Ca2Zn4S2TeSe3 (C2)

This crystal was built from MgZn2SSe2 (Imm2; itself made from ZnSe by substitution) by replacing 25% of the Se by Te in an ordered pattern, then replacing Mg by Ca.

How was it computed?
Structure relaxed by r2SCAN in our DFT code. Also run on that structure: the hybrid HSE06 (VASP). Relaxed separately: PBEsol (our DFT code).

Computing times, on virtual CPUs of a shared AMD EPYC server
Method | k-points | One run
r2SCAN (our DFT code) | 5×5×5 | 2.7 min on 1 CPU
PBEsol (our DFT code) | 5×5×5 | 2.2 min on 1 CPU
MGGAC (VASP) | 5×5×5 | not given
GLLB-SC (GPAW) | 5×5×5 | not given
HSE06 (VASP) | 3×3×3 | not given
One run is the wall time to compute the 12-atom cell from scratch, at fixed geometry with those k-points, plus any analysis of its bands, orbitals and charges, which differs between methods.

Spin-orbit coupling is left out of the properties listed below, though the crystal holds Te. The formation energy's elemental references include the S8 molecule.

Where are the atoms?
data_Ca2Zn4S2TeSe3
_symmetry_space_group_name_H-M 'C2'
_symmetry_Int_Tables_number 5
_cell_length_a 5.885
_cell_length_b 18.196
_cell_length_c 5.883
_cell_angle_alpha 90
_cell_angle_beta 90.74
_cell_angle_gamma 90
loop_
_atom_site_label
_atom_site_fract_x
_atom_site_fract_y
_atom_site_fract_z
Ca1 0.2497 0.9228 0.2475
S1 0 0.5162 0
S2 0 0.0154 0.5
Zn1 0.2604 0.2448 0.2613
Zn2 0.259 0.0841 0.7403
Te1 0 0.1638 0
Se1 0 0.6632 0.5
Se2 0 0.8186 0
Se3 0 0.3194 0.5

What does the calculation predict?
Band gap (eV): r2SCAN gives 1.75, HSE06 gives 2.27, PBEsol gives 1.21
Formation energy (eV/atom): r2SCAN gives −1.171, PBEsol gives −0.971
Volume per atom (Å³): r2SCAN gives 26.24, PBEsol gives 25.66
Mean static permittivity: r2SCAN gives 9.0

In r2SCAN the gap is indirect; the valence edge is mainly Se p and Te p. The hybrid MN12-SX in the program VASP has no result, as it failed a test of convergence.

What is known of its stability?
At 0 K, r2SCAN finds no imaginary vibration at the zone centre, though PBEsol finds almost no stiffness against one strain.